Trigonal Hf2PdTe3Se3 from first principles

This crystal was derived from PdTeSe (P3m1) by replacing 66.7% of the Pd by Pt in an ordered pattern, then replacing Pt by Hf.

Method
Structure relaxed by r2SCAN+rVV10 in our DFT code. Also run on that structure: the hybrid HSE06 (VASP) and revTPSS (VASP). Relaxed separately: rVV10 (our DFT code).

Computing times, on virtual CPUs of a shared AMD EPYC server
Method | k-points | One run
r2SCAN+rVV10 (our DFT code) | 6×6×6 | 82 s on 2 CPUs
r2SCAN+rVV10 (VASP) | 6×6×6 | not given
rVV10 (our DFT code) | 6×6×6 | 1.7 min on 1 CPU
revTPSS (VASP) | 6×6×6 | not given
MS-PBEl (VASP) | 6×6×6 | not given
HSE06 (VASP) | 6×6×6 | not given
PBEsol+DMFT (w2dynamics) | 6×6×6 | not given
One run is the wall time to compute the 9-atom cell from scratch, at fixed geometry with those k-points, plus any analysis of its bands, orbitals and charges, which differs between methods. HSE06 (VASP) takes its exact exchange from every second k-point along each axis. DMFT's k-points and times are for primitive cells, which can have fewer atoms, and one run covers its bands and all the iterations of its loop.

The cell's proportions changed by 37% as it relaxed. Spin-orbit coupling is left out of the properties listed below, though the crystal holds Te.

Structure
{"space_group": "R3 (No. 146, hexagonal axes)", "abc_angstrom": [6.52, 6.52, 19.795], "angles": [90, 90, 120], "sites": [["Se", "9b", 0.322, 0.3209, 0.2562], ["Hf", "3a", 0, 0, 0.9922], ["Hf", "3a", 0, 0, 0.6582], ["Pd", "3a", 0, 0, 0.3396], ["Te", "9b", 0.0081, 0.3431, 0.0895]]}

Hf has 3 Se at 2.60 and 3 Te at 2.93 Å.

Properties
Property | Method and value
Band gap (eV) | r2SCAN+rVV10 gives 0.26, HSE06 gives 0.53, rVV10 gives 0.09, revTPSS gives 0.18
Formation energy (eV/atom) | r2SCAN+rVV10 gives −0.912, rVV10 gives −0.734
Volume per atom (Å³) | r2SCAN+rVV10 gives 26.99, rVV10 gives 27.64
Bulk modulus (GPa) | rVV10 gives 31
Shear modulus (GPa) | rVV10 gives 13
Highest TO phonon at Γ (cm⁻¹) | r2SCAN+rVV10 gives 213, rVV10 gives 198

Dynamical mean-field theory (PBEsol+DMFT in w2dynamics; U = 5.1 eV and J = 0.7 eV on Pd d; a static U of 3 eV on Se p and 2 eV on Te p) describes the paramagnet at 600 K. Such results depend on U and J, and a gap is typically 0.6 eV off. The paramagnet is an insulator, whose states are 9% Pd d just below the gap and 16% just above. It has a gap of about 0.3 eV and no large unscreened d moment.

Stability
At 0 K, r2SCAN+rVV10 finds no imaginary vibration at the zone centre.